Relaxed structures: Co2PtNiAl4

In Co2PtNiAl4, a fraction x of the Ni atoms was replaced by Ti. Every composition used one cell of 16 atoms with 2 of these sites, and the atoms and the lattice relaxed.

Co2PtNiAl4 (Amm2), spin-polarized, relaxed in PBE (VASP):
{"group": "Amm2", "cell": {"a": 4.139, "b": 5.879, "c": 8.316}, "sites": [["Al", "4d", 0, 0.2478, 0.2487], ["Al", "4e", 0.5, 0.2343, 0.001], ["Co", "2a", 0, 0, 0.0001], ["Co", "2b", 0.5, 0, 0.2516], ["Ni", "2b", 0.5, 0, 0.75], ["Pt", "2a", 0, 0, 0.4989]]}

Co2PtNiAl4 (Amm2), spin-polarized, relaxed in vdW-DF-C09 (SIESTA) (doubtful):
{"group": "Amm2", "cell": {"a": 4.0, "b": 6.179, "c": 8.047}, "sites": [["Al", "4d", 0, 0.2464, 0.2495], ["Al", "4e", 0.5, 0.2315, 0.0002], ["Co", "2a", 0, 0, 0.9998], ["Co", "2b", 0.5, 0, 0.2515], ["Ni", "2b", 0.5, 0, 0.7485], ["Pt", "2a", 0, 0, 0.5008]]}

Co4Pt2TiNiAl8 (Imm2), relaxed in vdW-DF-C09 (SIESTA):
{"group": "Imm2", "cell": {"a": 6.544, "b": 7.933, "c": 7.989}, "sites": [["Al", "4c", 0.217, 0, 0.0035], ["Al", "4c", 0.2424, 0, 0.4923], ["Al", "8e", 0.2261, 0.2547, 0.7514], ["Co", "2a", 0, 0, 0.7501], ["Co", "2b", 0, 0.5, 0.7526], ["Co", "4d", 0, 0.2654, 0.0154], ["Ni", "2a", 0, 0, 0.2492], ["Pt", "4d", 0, 0.26, 0.489], ["Ti", "2b", 0, 0.5, 0.2419]]}

Co2PtTiAl4 (Amm2), relaxed in PBE (VASP):
{"group": "Amm2", "cell": {"a": 3.942, "b": 6.79, "c": 8.155}, "sites": [["Al", "4d", 0, 0.2151, 0.2491], ["Al", "4e", 0.5, 0.2397, 0.0042], ["Co", "2a", 0, 0, 0.9788], ["Co", "2b", 0.5, 0, 0.2456], ["Pt", "2a", 0, 0, 0.5124], ["Ti", "2b", 0.5, 0, 0.7567]]}

Co2PtTiAl4 (Amm2), relaxed in vdW-DF-C09 (SIESTA):
{"group": "Amm2", "cell": {"a": 3.922, "b": 6.774, "c": 8.104}, "sites": [["Al", "4d", 0, 0.2151, 0.2493], ["Al", "4e", 0.5, 0.2388, 0.0035], ["Co", "2a", 0, 0, 0.9785], ["Co", "2b", 0.5, 0, 0.2459], ["Pt", "2a", 0, 0, 0.5142], ["Ti", "2b", 0.5, 0, 0.7558]]}
